Relaxed structures: GaAlAsSb

In GaAlAsSb, one Ga atom in 8 was replaced by Zn, Hg or Pb. All runs used one cell of 32 atoms, in which the atoms and the lattice relaxed.

Zn substituting for Ga in GaAlAsSb (Pmm2), 1 in 8, relaxed in PBEsol (GPAW):
{"group": "Fmm2", "cell": {"a": 16.595, "b": 16.611, "c": 11.927}, "sites": [["Al", "16e", 0.1238, 0.1262, 0.24], ["Al", "16e", 0.1257, 0.1236, 0.7403], ["As", "8c", 0, 0.1247, 0.1251], ["As", "8c", 0, 0.1252, 0.6256], ["As", "16e", 0.2493, 0.1247, 0.125], ["Ga", "4a", 0, 0, 0.5088], ["Ga", "8b", 0.25, 0.25, 0.0087], ["Ga", "8c", 0, 0.2491, 0.0089], ["Ga", "8d", 0.2479, 0, 0.0066], ["Sb", "8d", 0.1207, 0, 0.8765], ["Sb", "8d", 0.1253, 0, 0.3745], ["Sb", "16e", 0.1252, 0.2491, 0.8759], ["Zn", "4a", 0, 0, 0.0146]]}

Hg substituting for Ga in GaAlAsSb (Pmm2), 1 in 8, relaxed in PBEsol (GPAW):
{"group": "Fmm2", "cell": {"a": 16.661, "b": 16.694, "c": 11.972}, "sites": [["Al", "16e", 0.1253, 0.1273, 0.2419], ["Al", "16e", 0.1262, 0.1247, 0.7382], ["As", "8c", 0, 0.1241, 0.6251], ["As", "8c", 0, 0.1327, 0.1328], ["As", "16e", 0.249, 0.125, 0.124], ["Ga", "4a", 0, 0, 0.5084], ["Ga", "8b", 0.25, 0.25, 0.0088], ["Ga", "8c", 0, 0.2488, 0.5079], ["Ga", "8d", 0.2493, 0, 0.0066], ["Hg", "4a", 0, 0, 0.0172], ["Sb", "8d", 0.1244, 0, 0.3739], ["Sb", "8d", 0.1265, 0, 0.8702], ["Sb", "16e", 0.1257, 0.2482, 0.8767]]}

Pb substituting for Ga in GaAlAsSb (Pmm2), 1 in 8, relaxed in PBEsol (GPAW):
{"group": "Fmm2", "cell": {"a": 16.803, "b": 16.904, "c": 11.92}, "sites": [["Al", "16e", 0.1255, 0.1273, 0.7378], ["Al", "16e", 0.1273, 0.1263, 0.2438], ["As", "8c", 0, 0.1232, 0.6253], ["As", "8c", 0, 0.1359, 0.1366], ["As", "16e", 0.2498, 0.1262, 0.1247], ["Ga", "4a", 0, 0, 0.5074], ["Ga", "8b", 0.25, 0.25, 0.0078], ["Ga", "8c", 0, 0.2464, 0.5084], ["Ga", "8d", 0.2466, 0, 0.5118], ["Pb", "4a", 0, 0, 0.0069], ["Sb", "8d", 0.1243, 0, 0.3741], ["Sb", "8d", 0.1372, 0, 0.8639], ["Sb", "16e", 0.125, 0.2492, 0.8762]]}
